Relaxed structures: Ti5In

In Ti5In, a fraction x of the Ti atoms was replaced by Mg. Every composition used one cell of 6 atoms with 5 of these sites, and the atoms and the lattice relaxed.

Ti5In (Amm2), relaxed in PBEsol (GPAW):
{"group": "Amm2", "cell": {"a": 4.752, "b": 2.93, "c": 14.949}, "sites": [["In", "2b", 0.5, 0, 0.1187], ["Ti", "2a", 0, 0, 0.0001], ["Ti", "2a", 0, 0, 0.3415], ["Ti", "2a", 0, 0, 0.674], ["Ti", "2b", 0.5, 0, 0.4518], ["Ti", "2b", 0.5, 0, 0.7907]]}

Mg2Ti3In (Amm2), relaxed in PBEsol (GPAW):
{"group": "Amm2", "cell": {"a": 4.797, "b": 3.041, "c": 15.391}, "sites": [["In", "2b", 0.5, 0, 0.1191], ["Mg", "2a", 0, 0, 0.6737], ["Mg", "2b", 0.5, 0, 0.4529], ["Ti", "2a", 0, 0, 0.345], ["Ti", "2a", 0, 0, 0.9925], ["Ti", "2b", 0.5, 0, 0.7935]]}

Mg4TiIn (Amm2), spin-polarized, relaxed in PBEsol (GPAW):
{"group": "Amm2", "cell": {"a": 4.976, "b": 3.121, "c": 16.264}, "sites": [["In", "2b", 0.5, 0, 0.1176], ["Mg", "2a", 0, 0, 0.0014], ["Mg", "2a", 0, 0, 0.68], ["Mg", "2b", 0.5, 0, 0.4484], ["Mg", "2b", 0.5, 0, 0.788], ["Ti", "2a", 0, 0, 0.3414]]}

Mg5In (Amm2), relaxed in r2SCAN (VASP):
{"group": "Amm2", "cell": {"a": 5.174, "b": 3.203, "c": 16.274}, "sites": [["In", "2b", 0.5, 0, 0.8817], ["Mg", "2a", 0, 0, 0.327], ["Mg", "2a", 0, 0, 0.659], ["Mg", "2a", 0, 0, 0.9936], ["Mg", "2b", 0.5, 0, 0.215], ["Mg", "2b", 0.5, 0, 0.5469]]}

Mg5In (Amm2), relaxed in PBEsol (GPAW):
{"group": "Amm2", "cell": {"a": 5.166, "b": 3.193, "c": 16.235}, "sites": [["In", "2b", 0.5, 0, 0.1182], ["Mg", "2a", 0, 0, 0.0067], ["Mg", "2a", 0, 0, 0.3409], ["Mg", "2a", 0, 0, 0.673], ["Mg", "2b", 0.5, 0, 0.4533], ["Mg", "2b", 0.5, 0, 0.7848]]}
